Relaxed structures: FeS2

In FeS2, every Fe atom was replaced by Ru or Os. Each began in the structure of FeS2, and the atoms and the lattice relaxed within its symmetry.

OsS2 (Pnnm), held on the lattice of FeS2, relaxed in r2SCAN (VASP):
{"group": "Pnnm", "cell": {"a": 4.428, "b": 5.401, "c": 3.38}, "sites": [["Os", "2a", 0, 0, 0], ["S", "4g", 0.1928, 0.3832, 0]]}
